Relaxed structures: Ge7S3SeTe3

In Ge7S3SeTe3, one Ge atom in 14 (next to 1 S and 2 Se) was replaced by Al, Cu or Sb. All runs used one cell of 28 atoms, in which the atoms and the lattice relaxed.

Ge7S3SeTe3 (P1), relaxed in BEEF-vdW (VASP) (doubtful: it relaxed to a cell whose proportions differ from the given one's by over 8%):
28
Lattice="0.1166 3.9773 -4.5458 0.087 -3.9874 -4.5585 -20.6895 -2.0601 -0.2374" pbc="T T T"
Ge -14.763 -1.932 -8.324
S -17.192 -1.918 -8.103
S -11.38 -2.044 -7.551
Te -5.691 -2.064 -7.349
Ge -17.481 -3.895 -6.559
Ge -17.466 0.088 -6.553
Ge -11.493 -0.031 -5.992
Te -14.722 -3.913 -5.756
Ge -20.559 -2.194 -5.737
Te -14.707 0.07 -5.749
Ge -5.94 -0.065 -5.469
Se -8.793 -4.028 -5.227
Se -8.779 -0.046 -5.221
Te -2.649 -0.108 -4.935
Ge -14.865 -1.927 -3.772
S -17.294 -1.913 -3.551
Ge -8.907 -2.046 -3.432
Ge -8.893 1.937 -3.426
Ge -2.591 -2.101 -2.96
S -11.482 -2.039 -2.999
Ge -2.576 1.881 -2.953
Te -5.793 -2.059 -2.797
S -0.099 -2.104 -2.51
S -0.084 1.878 -2.503
Ge -11.594 -0.026 -1.439
Ge -20.661 -2.189 -1.185
Ge -6.042 -0.06 -0.917
Te -2.751 -0.103 -0.383

Ge7S3SeTe3 (P1), relaxed in LDA (CP2K):
28
Lattice="0.2063 3.9333 -4.1154 0.1729 -3.9544 -4.1363 -19.5687 -2.0563 0.2142" pbc="T T T"
S -16.245 -2.007 -7.411
Ge -13.786 -2.016 -7.359
Ge -8.226 -2.03 -6.993
S -10.727 -2.014 -6.893
Te -5.172 -2.02 -6.511
S -19.15 -4.089 -5.845
S -19.133 -0.145 -5.835
Ge -16.558 -0.085 -5.85
Ge -10.848 -0.042 -5.305
Te -13.688 -3.969 -5.19
Te -13.671 -0.025 -5.179
Se -8.142 -3.971 -4.623
Ge -5.512 -3.99 -4.622
Se -8.126 -0.028 -4.613
Ge -5.495 -0.046 -4.612
Te -2.419 -3.999 -4.299
Te -2.402 -0.056 -4.288
Ge -19.209 -2.124 -4.232
S -16.434 -1.996 -3.285
Ge -13.975 -2.005 -3.234
Ge -8.415 -2.019 -2.867
S -10.917 -2.003 -2.767
Te -5.362 -2.009 -2.385
Ge -2.484 -2.041 -2.363
Ge -2.467 1.903 -2.352
Ge -16.747 -0.074 -1.724
Ge -11.038 -0.031 -1.179
Ge -19.399 -2.114 -0.106

Al substituting for Ge (next to 1 S and 2 Se) in Ge7S3SeTe3 (P1), 1 in 14, relaxed in PBEsol (our DFT code):
28
Lattice="0.0387 3.9533 -4.18 0.0575 -3.9556 -4.1856 -19.6028 -1.9265 -0.4298" pbc="T T T"
Ge -14.08 -1.624 -7.476
S -16.46 -1.606 -7.415
S -10.646 -2.039 -7.072
Ge -16.773 0.429 -5.853
Ge -16.75 -3.489 -5.84
Ge -19.368 -2.218 -5.73
Ge -10.992 -3.951 -5.474
Ge -10.999 0.033 -5.479
Te -13.962 -3.602 -5.294
Te -13.994 0.333 -5.262
Se -8.351 -0.053 -4.961
Ge -5.551 -0.093 -5.041
Se -8.336 -3.998 -4.926
Te -2.59 -0.175 -4.845
Al -8.473 1.91 -3.478
S -16.542 -1.646 -3.204
Ge -14.12 -1.65 -3.245
Ge -8.488 -2.041 -3.069
Ge -2.422 1.806 -2.855
Ge -2.492 -2.173 -2.849
Te -5.493 -2.081 -2.832
S -11.038 -1.985 -2.847
Te -5.838 1.888 -2.792
S -0.036 1.827 -2.728
S -0.008 -2.177 -2.638
Ge -19.419 -2.271 -1.521
Ge -5.643 -0.137 -0.872
Te -2.647 -0.178 -0.685

Al substituting for Ge (next to 1 S and 2 Se) in Ge7S3SeTe3 (P1), 1 in 14, relaxed in HSE06 (our DFT code) (doubtful: it relaxed to a cell whose proportions differ from the given one's by over 8%):
28
Lattice="-0.1312 3.8585 -4.5462 0.092 -3.8612 -4.5501 -20.2982 -1.3752 -0.7928" pbc="T T T"
Ge -14.741 -1.154 -8.641
S -17.097 -1.216 -8.296
S -10.894 -2.027 -7.534
Ge -20.233 -1.22 -6.826
Ge -17.353 -3.156 -6.741
Ge -17.47 0.685 -6.741
Te -14.642 -3.084 -6.029
Ge -11.377 -0.107 -5.98
Te -14.799 0.772 -6.018
Ge -5.772 -0.027 -5.616
Se -8.688 -3.856 -5.286
Se -8.83 -0.055 -5.306
Te -2.695 0.088 -5.296
Ge -14.746 -1.154 -4.084
Al -8.869 1.896 -3.85
S -17.105 -1.226 -3.734
Ge -8.777 -1.95 -3.432
Ge -2.537 -1.841 -3.308
Ge -2.719 2.024 -3.335
Te -6.305 1.939 -3.112
S -0.114 -1.766 -2.974
S -0.341 2.087 -3.041
S -11.192 -2.017 -2.935
Te -5.645 -1.901 -2.821
Ge -20.222 -1.17 -2.269
Ge -11.351 -0.067 -1.412
Ge -5.782 0.07 -1.057
Te -2.665 0.099 -0.746

Cu substituting for Ge (next to 1 S and 2 Se) in Ge7S3SeTe3 (P1), 1 in 14, relaxed in PBEsol (our DFT code):
28
Lattice="0.2102 3.8879 -4.1765 0.1729 -3.9006 -4.1905 -19.7872 -2.0401 0.2163" pbc="T T T"
S -16.397 -2.004 -7.517
Ge -13.888 -2.004 -7.47
S -10.885 -1.999 -7.018
Te -5.273 -1.983 -6.536
Ge -2.502 -1.987 -6.444
Ge -16.675 -0.097 -5.918
S -19.26 -4.03 -5.775
S -19.291 -0.14 -5.82
Ge -10.883 -0.102 -5.463
Te -13.748 -3.957 -5.29
Te -13.76 -0.057 -5.285
Se -8.192 -3.902 -4.698
Se -8.194 -0.067 -4.689
Ge -5.659 -3.93 -4.589
Ge -5.655 -0.033 -4.582
Te -2.449 -3.914 -4.289
Te -2.439 -0.023 -4.277
Ge -19.393 -2.061 -4.171
Cu -9.024 1.918 -3.699
S -16.601 -2.01 -3.344
Ge -14.099 -2.004 -3.298
S -10.995 -2.009 -2.916
Ge -8.514 -1.998 -2.945
Te -5.375 -1.976 -2.347
Ge -2.496 -1.979 -2.27
Ge -16.878 -0.087 -1.712
Ge -11.066 -0.016 -1.279
Ge -19.58 -2.056 0.009

Cu substituting for Ge (next to 1 S and 2 Se) in Ge7S3SeTe3 (P1), 1 in 14, relaxed in LDA (CP2K):
28
Lattice="0.1952 3.8678 -4.1491 0.1586 -3.88 -4.1627 -19.6605 -2.028 0.1517" pbc="T T T"
S -16.318 -1.992 -7.518
Ge -13.833 -1.994 -7.483
S -10.83 -1.988 -6.994
Te -5.267 -1.969 -6.517
Ge -2.513 -1.974 -6.434
Ge -16.6 -0.099 -5.929
S -19.143 -4.009 -5.802
S -19.169 -0.134 -5.837
Ge -10.842 -0.11 -5.459
Te -13.672 -3.936 -5.295
Te -13.683 -0.057 -5.289
Se -8.159 -3.883 -4.692
Se -8.16 -0.065 -4.682
Ge -5.656 -3.899 -4.597
Ge -5.653 -0.037 -4.589
Te -2.427 -3.891 -4.267
Te -2.417 -0.021 -4.257
Ge -19.274 -2.044 -4.197
Cu -8.937 1.907 -3.639
S -16.507 -2.001 -3.364
Ge -14.021 -1.995 -3.337
Ge -8.481 -1.988 -2.975
S -10.934 -2 -2.936
Te -5.354 -1.963 -2.346
Ge -2.501 -1.965 -2.287
Ge -16.791 -0.09 -1.75
Ge -11.01 -0.007 -1.303
Ge -19.447 -2.044 -0.045

Sb substituting for Ge (next to 1 S and 2 Se) in Ge7S3SeTe3 (P1), 1 in 14, relaxed in PBEsol (our DFT code):
28
Lattice="0.0712 3.9362 -4.265 0.073 -3.9324 -4.2639 -19.5549 -1.9589 -0.3446" pbc="T T T"
S -16.413 -1.847 -7.406
Ge -13.98 -1.845 -7.437
Sb -8.344 -1.897 -7.328
S -11.077 -1.958 -7.086
Ge -16.73 -3.762 -5.904
Ge -16.731 0.195 -5.907
Ge -19.271 -2.095 -5.75
Ge -11.034 -3.929 -5.554
Ge -11.048 0.067 -5.551
Te -13.964 -3.814 -5.208
Se -8.281 -3.819 -5.249
Ge -5.571 -0.02 -5.227
Te -13.962 0.126 -5.204
Se -8.28 -0.059 -5.105
Te -2.478 -0.116 -4.932
Ge -8.439 -2.006 -3.255
S -16.455 -1.852 -3.15
Ge -14.012 -1.856 -3.181
S -19.504 -4.026 -3.027
S -19.461 -0.092 -3.028
Ge -2.428 -2.08 -2.927
S -11.054 -1.979 -2.883
Te -5.472 -2.019 -2.905
Te -5.376 1.938 -2.911
Ge -2.351 1.852 -2.926
Ge -19.35 -2.127 -1.485
Ge -5.633 -0.027 -1.005
Te -2.562 -0.111 -0.669

Sb substituting for Ge (next to 1 S and 2 Se) in Ge7S3SeTe3 (P1), 1 in 14, relaxed in BEEF-vdW (VASP):
28
Lattice="0.104 3.9606 -4.6341 0.0779 -3.965 -4.641 -20.7311 -2.043 -0.3104" pbc="T T T"
Ge -14.808 -1.877 -8.354
S -17.233 -1.876 -8.089
Sb -8.803 -2.024 -7.836
Te -5.697 -2.06 -7.551
S -11.549 -2.012 -7.593
Ge -17.517 -3.835 -6.539
Ge -17.504 0.137 -6.535
Ge -11.574 -4.019 -6.084
Ge -20.601 -2.202 -6.111
Ge -11.562 0.041 -6.085
Te -14.783 -3.857 -5.708
Ge -6.002 -0.044 -5.701
Te -14.768 0.107 -5.701
Se -8.799 -3.922 -5.549
Se -8.781 -0.116 -5.54
Te -2.637 -0.137 -5.169
Ge -8.887 -2.024 -3.664
Ge -14.867 -1.878 -3.714
S -17.309 -1.875 -3.442
Ge -2.589 -2.122 -3.195
Ge -2.507 1.84 -3.186
Te -5.875 -2.057 -3.002
S -11.587 -2.006 -3.029
S -0.12 -2.119 -2.721
S -0.075 1.845 -2.732
Ge -20.694 -2.217 -1.473
Ge -6.094 -0.101 -1.065
Te -2.732 -0.138 -0.532

Sb substituting for Ge (next to 1 S and 2 Se) in Ge7S3SeTe3 (P1), 1 in 14, relaxed in r2SCAN (our DFT code):
28
Lattice="0.0411 3.8958 -4.5271 0.028 -3.8986 -4.5322 -20.2197 -1.978 -0.551" pbc="T T T"
Ge -14.572 -1.833 -8.319
S -16.947 -1.827 -8.046
Sb -8.655 -1.983 -7.743
S -11.359 -1.97 -7.459
Te -5.595 -2.012 -7.443
Ge -17.233 -3.74 -6.519
Ge -17.227 0.167 -6.518
Ge -20.103 -2.121 -6.343
Ge -11.373 -3.947 -5.994
Ge -11.36 0.048 -5.993
Te -14.524 -3.777 -5.747
Te -14.51 0.123 -5.746
Ge -5.869 -0.026 -5.624
Se -8.648 -3.844 -5.511
Se -8.63 -0.116 -5.499
Te -2.616 -0.111 -5.147
Ge -14.574 -1.831 -3.79
Ge -8.726 -1.988 -3.649
S -16.963 -1.824 -3.511
Ge -2.568 -2.062 -3.2
Ge -2.469 1.834 -3.186
S -11.301 -1.968 -3.053
Te -5.712 -2.016 -3.024
S -0.104 -2.067 -2.788
S -0.065 1.831 -2.798
Ge -20.14 -2.149 -1.813
Ge -5.916 -0.096 -1.101
Te -2.658 -0.117 -0.618

Sb substituting for Ge (next to 1 S and 2 Se) in Ge7S3SeTe3 (P1), 1 in 14, relaxed in HSE06 (our DFT code) (doubtful: it relaxed to a cell whose proportions differ from the given one's by over 8%):
28
Lattice="0.019 3.8742 -4.544 0.0157 -3.8687 -4.5413 -20.3924 -1.9405 -0.6319" pbc="T T T"
Ge -14.741 -1.931 -8.374
S -17.108 -1.93 -8.074
Sb -8.739 -1.876 -7.8
S -11.437 -1.926 -7.505
Te -5.697 -1.945 -7.521
Ge -17.383 -3.87 -6.54
Ge -20.329 -1.93 -6.496
Ge -17.383 0.009 -6.542
Ge -11.43 -3.914 -6.047
Ge -11.439 0.052 -6.037
Te -14.698 -3.871 -5.785
Te -14.696 0.003 -5.79
Ge -5.98 0.022 -5.685
Se -8.741 -3.785 -5.615
Se -8.734 -0.064 -5.513
Te -2.647 0.001 -5.206
Ge -14.744 -1.933 -3.834
Ge -8.819 -1.98 -3.674
S -17.116 -1.935 -3.534
Ge -2.569 -1.934 -3.244
Ge -2.488 1.934 -3.241
S -11.355 -1.946 -3.094
Te -5.756 -1.947 -3.041
S -0.131 -1.937 -2.851
S -0.103 1.932 -2.866
Ge -20.345 -1.959 -1.948
Ge -6.02 -0.036 -1.152
Te -2.663 -0.007 -0.655

Sb substituting for Ge (next to 1 S and 2 Se) in Ge7S3SeTe3 (P1), 1 in 14, relaxed in LDA (CP2K):
28
Lattice="0.0852 3.9103 -4.2374 0.0781 -3.9101 -4.2398 -19.4574 -1.9692 -0.2979" pbc="T T T"
Ge -13.897 -1.853 -7.389
S -16.31 -1.851 -7.342
Sb -8.295 -1.917 -7.278
S -11.03 -1.96 -7.025
Ge -16.624 -3.742 -5.841
Ge -16.621 0.193 -5.841
Ge -19.161 -2.126 -5.634
Ge -10.97 -3.914 -5.5
Ge -10.978 0.061 -5.499
Se -8.236 -3.809 -5.182
Ge -5.549 -0.031 -5.19
Te -13.869 -3.807 -5.142
Se -8.232 -0.076 -5.074
Te -13.863 0.107 -5.14
Te -2.453 -0.122 -4.875
Ge -8.396 -1.995 -3.243
Ge -13.937 -1.859 -3.159
S -16.362 -1.854 -3.111
S -19.4 -4.032 -2.94
Ge -2.395 -2.073 -2.909
Te -5.448 -2.011 -2.86
S -19.355 -0.12 -2.944
Ge -2.316 1.834 -2.908
Te -5.344 1.915 -2.865
S -11.009 -1.974 -2.848
Ge -19.245 -2.157 -1.395
Ge -5.618 -0.037 -0.984
Te -2.544 -0.113 -0.637
